Magnetic moments of LiBa2V2Ge (Fddd)

The starting structure is that of LiBa2Ge3 (Fddd), with the Ge on one of its sites replaced by V.

VASP relaxed the atoms and the lattice in PBE, with PBE PAW potentials (Li_sv, V_pv, Ge_d, Ba_sv_GW), a 520 eV cutoff, Gaussian smearing of 0.1 eV and 4×4×4 k-points along the computed cell's own vectors. The spins are collinear and spin–orbit coupling is left out, so no moment has an orbital part. An atom's moment is the part within a sphere round it, so the atoms' moments needn't add up to the cell's.

Computing times, on virtual CPUs of a shared server
Method | k-points | Work | Runs | Total CPU time
PBE (VASP) | 4×4×4 | 1 cell of 24 atoms, relaxed | 5 | 19 h
A total includes any relaxation, mostly from another method's geometry, and further runs for band edges, spin states, other properties or references, whose cells and meshes can differ.

A machine-learned potential finds that the relaxed structure, once disturbed, distorts and gains about 47 meV per atom or more. The atoms moved far, or the cell changed much in shape, as it relaxed. So its bonds may not be those of the starting structure. The PBE formation energy is against the pure elements, each relaxed by the same method, and has no fitted corrections. In a test on known compounds, such values lay typically 0.05 eV per atom from measured enthalpies, and over 0.18 in one case of ten.

The crystal is orthorhombic, Fddd (No. 70, origin choice 1), with a = 7.844 Å, b = 16.218 Å, c = 21.504 Å. These and the sites are of the conventional cell, and the computed one has 24 atoms.

Element | Site | Position | Spin moment in PBE (μB)
Li | 16f | 0, 0.3030, 0 | 0.00
V | 32h | 0.1961, 0.0571, 0.5017 | 0.00
Ge | 16f | 0, 0.1410, 0 | 0.00
Ba | 16g | 0, 0, 0.3544 | 0.00
Ba | 16g | 0, 0, 0.1187 | 0.00

Net spin moment of the 24-atom cell: PBE gives 0.02 μB
Formation energy: PBE gives 0.283 eV/atom
Volume: PBE gives 28.50 Å³ per atom

In PBE the state given has no atom with a moment of 0.1 μB or more, and no gap or one of under 0.1 eV. Its spins started with sizes of 2.5 μB on V. The crystal was first relaxed from a start with parallel spins, and two other patterns of signs were then tried at that geometry. Both ended with much the same moments as the first. An order that wasn't tried may lie lower. The relaxation kept the symmetry of the atoms and their starting spins. Any distortions of under 0.02 Å were then averaged out.

As the formation energy is positive, the crystal is unstable against its elements in this method.